TaMn4Rh (F-43m)

TaMn4Rh was built from TaMn4Ru (F-43m) by replacing Ru by Rh.

How was it computed?
Structure relaxed by r2SCAN in our DFT code. Also run on that structure: RPA@r2SCAN (VASP). Relaxed separately: the hybrid HSE06 (our DFT code) and PBEsol (our DFT code).

Computing times, on virtual CPUs of a shared AMD EPYC server
Method | k-points | One run
r2SCAN (our DFT code) | 10×10×10 | 43 s on 1 CPU
PBEsol (our DFT code) | 10×10×10 | 24 s on 1 CPU
r2SCAN+rVV10 (our DFT code) | 10×10×10 | 26 s on 1 CPU
MS0 (VASP) | 10×10×10 | not given
HSE06 (our DFT code) | 8×8×8 | 42 s on 4 CPUs
RPA@r2SCAN (VASP) | n/a | not given
One run is the wall time to compute the 6-atom cell from scratch, at fixed geometry with those k-points, plus any analysis of its bands, orbitals and charges, which differs between methods. The RPA's time for a cell covers about twenty starts of its program, on the primitive cell and several k-meshes, which count as one run.

The properties listed below are for a state with no moment on Mn. The formation energy's elemental references include antiferromagnetic fcc Mn. The RPA's numerical error is about 5 meV per atom in a crystal with a clear gap and 15 in one without, or at times three times that, so it doesn't resolve smaller differences. Its formation energies count from magnetic elements whose own energies can be 0.1 to 0.2 eV per atom off. HSE06 tends to make a metal's bands too wide and its moments too large, so a GGA is often nearer to measurement. The density of states is a broadened average over interpolated bands, and can be 20% or more from the value at the Fermi level itself. A review of the runs doubts the density of states from r2SCAN (our DFT code), PBEsol (our DFT code), r2SCAN+rVV10 (our DFT code) and MS0 (VASP), as the average over energy may be far from the value at the Fermi level itself, and can even change the other way.

Where are the atoms?
Cubic, F-43m (No. 216), with a = 6.634 Å
Mn 16e (0.123, 0.123, 0.623)
Rh 4c (1/4, 1/4, 1/4)
Ta 4a (0, 0, 0)

What does the calculation predict?
Property | Method and value
Formation energy (eV/atom) | r2SCAN gives 0.129, PBEsol gives −0.197, RPA@r2SCAN gives −0.165
Volume per atom (Å³) | r2SCAN gives 12.17, HSE06 gives 11.94, PBEsol gives 12.02
Bulk modulus (GPa) | PBEsol gives 292
Density of states at E_F (states/eV per atom) | r2SCAN gives 0.85, HSE06 gives 0.53, PBEsol gives 0.98
Shear modulus (GPa) | PBEsol gives 123
Debye temperature from elasticity (K) | PBEsol gives 474

It has no band gap in r2SCAN, and the states at the Fermi level are mainly Mn d. It has none in HSE06 either.

What is known of its stability?
At 0 K, r2SCAN finds no imaginary vibration at the zone centre, though HSE06 finds it unstable, with imaginary vibration at the zone centre (down to 111i cm⁻¹). In r2SCAN it is unstable against its elements.